Relaxed structures: TaNbW10

In TaNbW10, every Ta atom was replaced by Al or Mo. Each began in the structure of TaNbW10, and the atoms and the lattice relaxed within its symmetry.

TaNbW10 (P-1), relaxed in HISS:
{"group": "P-1", "cell": {"a": 5.273, "b": 6.342, "c": 6.92, "alpha": 103.28, "beta": 110.21, "gamma": 107.5}, "sites": [["Nb", "1a", 0, 0, 0], ["Ta", "1c", 0, 0.5, 0], ["W", "2i", 0.0005, 0.6662, 0.663], ["W", "2i", 0.0008, 0.1656, 0.6631], ["W", "2i", 0.4945, 0.5818, 0.8316], ["W", "2i", 0.4953, 0.0812, 0.8311], ["W", "2i", 0.4991, 0.7495, 0.499]]}

NbAlW10 (P-1), relaxed in PBEsol:
{"group": "P-1", "cell": {"a": 5.227, "b": 6.3, "c": 6.883, "alpha": 103.41, "beta": 110.09, "gamma": 107.38}, "sites": [["Al", "1c", 0, 0.5, 0], ["Nb", "1a", 0, 0, 0], ["W", "2i", 0.0005, 0.835, 0.337], ["W", "2i", 0.0025, 0.3341, 0.338], ["W", "2i", 0.4882, 0.5807, 0.8337], ["W", "2i", 0.4939, 0.7471, 0.4942], ["W", "2i", 0.4947, 0.081, 0.8315]]}

NbAlW10 (P-1), relaxed in HSE06:
{"group": "P-1", "cell": {"a": 5.244, "b": 6.32, "c": 6.901, "alpha": 103.52, "beta": 109.99, "gamma": 107.32}, "sites": [["Al", "1c", 0, 0.5, 0], ["Nb", "1a", 0, 0, 0], ["W", "2i", 0.0008, 0.8354, 0.3383], ["W", "2i", 0.0027, 0.3345, 0.3383], ["W", "2i", 0.4857, 0.58, 0.8341], ["W", "2i", 0.4932, 0.7469, 0.494], ["W", "2i", 0.4943, 0.081, 0.8312]]}

NbAlW10 (P-1), relaxed in HISS:
{"group": "P-1", "cell": {"a": 5.234, "b": 6.307, "c": 6.891, "alpha": 103.49, "beta": 110.0, "gamma": 107.29}, "sites": [["Al", "1c", 0, 0.5, 0], ["Nb", "1a", 0, 0, 0], ["W", "2i", 0.0011, 0.8357, 0.3388], ["W", "2i", 0.0031, 0.3351, 0.3384], ["W", "2i", 0.4849, 0.5797, 0.8342], ["W", "2i", 0.4933, 0.747, 0.4942], ["W", "2i", 0.4944, 0.0816, 0.8316]]}

NbMoW10 (P-1), relaxed in PBEsol:
{"group": "P-1", "cell": {"a": 5.235, "b": 6.326, "c": 6.884, "alpha": 103.28, "beta": 110.22, "gamma": 107.47}, "sites": [["Mo", "1c", 0, 0.5, 0], ["Nb", "1a", 0, 0, 0], ["W", "2i", 0.0003, 0.6654, 0.6651], ["W", "2i", 0.0016, 0.1679, 0.666], ["W", "2i", 0.4994, 0.582, 0.8327], ["W", "2i", 0.4996, 0.0841, 0.8329], ["W", "2i", 0.4998, 0.7499, 0.5]]}

NbMoW10 (P-1), relaxed in HSE06:
{"group": "P-1", "cell": {"a": 5.256, "b": 6.35, "c": 6.895, "alpha": 103.21, "beta": 110.21, "gamma": 107.64}, "sites": [["Mo", "1c", 0, 0.5, 0], ["Nb", "1a", 0, 0, 0], ["W", "2i", 0.0002, 0.6651, 0.665], ["W", "2i", 0.0016, 0.1681, 0.666], ["W", "2i", 0.4994, 0.5818, 0.8325], ["W", "2i", 0.4995, 0.0843, 0.833], ["W", "2i", 0.5, 0.75, 0.5004]]}

NbMoW10 (P-1), relaxed in HISS:
{"group": "P-1", "cell": {"a": 5.247, "b": 6.332, "c": 6.887, "alpha": 103.23, "beta": 110.22, "gamma": 107.59}, "sites": [["Mo", "1c", 0, 0.5, 0], ["Nb", "1a", 0, 0, 0], ["W", "2i", 0.0002, 0.6649, 0.6649], ["W", "2i", 0.0016, 0.1682, 0.6659], ["W", "2i", 0.4993, 0.0845, 0.833], ["W", "2i", 0.4995, 0.5816, 0.8324], ["W", "2i", 0.4998, 0.2499, 0.4994]]}
